Relaxed structures: LiNbOsSn

In LiNbOsSn, every Nb atom was replaced by V or Ta. Each began in the structure of LiNbOsSn, and the atoms and the lattice relaxed within its symmetry.

LiNbOsSn (F-43m), relaxed in PBEsol (GPAW):
{"group": "F-43m", "cell": {"a": 6.292}, "sites": [["Li", "4a", 0, 0, 0], ["Nb", "4c", 0.25, 0.25, 0.25], ["Os", "4b", 0, 0, 0.5], ["Sn", "4d", 0.25, 0.25, 0.75]]}

LiNbOsSn (F-43m), relaxed in optB88-vdW (VASP):
{"group": "F-43m", "cell": {"a": 6.372}, "sites": [["Li", "4a", 0, 0, 0], ["Nb", "4c", 0.25, 0.25, 0.25], ["Os", "4b", 0, 0, 0.5], ["Sn", "4d", 0.25, 0.25, 0.75]]}

LiNbOsSn (F-43m), relaxed in MS0 (VASP):
{"group": "F-43m", "cell": {"a": 6.29}, "sites": [["Li", "4a", 0, 0, 0], ["Nb", "4c", 0.25, 0.25, 0.25], ["Os", "4b", 0, 0, 0.5], ["Sn", "4d", 0.25, 0.25, 0.75]]}

LiNbOsSn (F-43m), relaxed in r2SCANh (VASP):
{"group": "F-43m", "cell": {"a": 6.313}, "sites": [["Li", "4a", 0, 0, 0], ["Nb", "4c", 0.25, 0.25, 0.25], ["Os", "4b", 0, 0, 0.5], ["Sn", "4d", 0.25, 0.25, 0.75]]}

LiVOsSn (F-43m), relaxed in optB88-vdW (VASP):
{"group": "F-43m", "cell": {"a": 6.22}, "sites": [["Li", "4a", 0, 0, 0], ["Os", "4b", 0, 0, 0.5], ["Sn", "4d", 0.25, 0.25, 0.75], ["V", "4c", 0.25, 0.25, 0.25]]}

LiVOsSn (F-43m), relaxed in MS0 (VASP):
{"group": "F-43m", "cell": {"a": 6.151}, "sites": [["Li", "4a", 0, 0, 0], ["Os", "4b", 0, 0, 0.5], ["Sn", "4d", 0.25, 0.25, 0.75], ["V", "4c", 0.25, 0.25, 0.25]]}

LiVOsSn (F-43m), relaxed in r2SCANh (VASP):
{"group": "F-43m", "cell": {"a": 6.164}, "sites": [["Li", "4a", 0, 0, 0], ["Os", "4b", 0, 0, 0.5], ["Sn", "4d", 0.25, 0.25, 0.75], ["V", "4c", 0.25, 0.25, 0.25]]}

LiTaOsSn (F-43m), relaxed in optB88-vdW (VASP):
{"group": "F-43m", "cell": {"a": 6.359}, "sites": [["Li", "4a", 0, 0, 0], ["Os", "4b", 0, 0, 0.5], ["Sn", "4d", 0.25, 0.25, 0.75], ["Ta", "4c", 0.25, 0.25, 0.25]]}

LiTaOsSn (F-43m), relaxed in MS0 (VASP):
{"group": "F-43m", "cell": {"a": 6.275}, "sites": [["Li", "4a", 0, 0, 0], ["Os", "4b", 0, 0, 0.5], ["Sn", "4d", 0.25, 0.25, 0.75], ["Ta", "4c", 0.25, 0.25, 0.25]]}

LiTaOsSn (F-43m), relaxed in r2SCANh (VASP):
{"group": "F-43m", "cell": {"a": 6.306}, "sites": [["Li", "4a", 0, 0, 0], ["Os", "4b", 0, 0, 0.5], ["Sn", "4d", 0.25, 0.25, 0.75], ["Ta", "4c", 0.25, 0.25, 0.25]]}

LiTaOsSn (F-43m), relaxed in HSE06 (VASP):
{"group": "F-43m", "cell": {"a": 6.297}, "sites": [["Li", "4a", 0, 0, 0], ["Os", "4b", 0, 0, 0.5], ["Sn", "4d", 0.25, 0.25, 0.75], ["Ta", "4c", 0.25, 0.25, 0.25]]}

LiVOsSn (F-43m), held on the lattice of LiNbOsSn, relaxed in PBEsol (GPAW):
{"group": "F-43m", "cell": {"a": 6.292}, "sites": [["Li", "4a", 0, 0, 0], ["Os", "4b", 0, 0, 0.5], ["Sn", "4d", 0.25, 0.25, 0.75], ["V", "4c", 0.25, 0.25, 0.25]]}

LiVOsSn (F-43m), held on the lattice of LiNbOsSn, relaxed in optB88-vdW (VASP):
{"group": "F-43m", "cell": {"a": 6.372}, "sites": [["Li", "4a", 0, 0, 0], ["Os", "4b", 0, 0, 0.5], ["Sn", "4d", 0.25, 0.25, 0.75], ["V", "4c", 0.25, 0.25, 0.25]]}

LiVOsSn (F-43m), held on the lattice of LiNbOsSn, relaxed in r2SCAN (GPAW):
{"group": "F-43m", "cell": {"a": 6.329}, "sites": [["Li", "4a", 0, 0, 0], ["Os", "4b", 0, 0, 0.5], ["Sn", "4d", 0.25, 0.25, 0.75], ["V", "4c", 0.25, 0.25, 0.25]]}

LiVOsSn (F-43m), held on the lattice of LiNbOsSn, relaxed in MS0 (VASP):
{"group": "F-43m", "cell": {"a": 6.29}, "sites": [["Li", "4a", 0, 0, 0], ["Os", "4b", 0, 0, 0.5], ["Sn", "4d", 0.25, 0.25, 0.75], ["V", "4c", 0.25, 0.25, 0.25]]}

LiVOsSn (F-43m), held on the lattice of LiNbOsSn, relaxed in r2SCANh (VASP):
{"group": "F-43m", "cell": {"a": 6.313}, "sites": [["Li", "4a", 0, 0, 0], ["Os", "4b", 0, 0, 0.5], ["Sn", "4d", 0.25, 0.25, 0.75], ["V", "4c", 0.25, 0.25, 0.25]]}

LiVOsSn (F-43m), held on the lattice of LiNbOsSn, relaxed in HSE06 (VASP):
{"group": "F-43m", "cell": {"a": 6.3}, "sites": [["Li", "4a", 0, 0, 0], ["Os", "4b", 0, 0, 0.5], ["Sn", "4d", 0.25, 0.25, 0.75], ["V", "4c", 0.25, 0.25, 0.25]]}
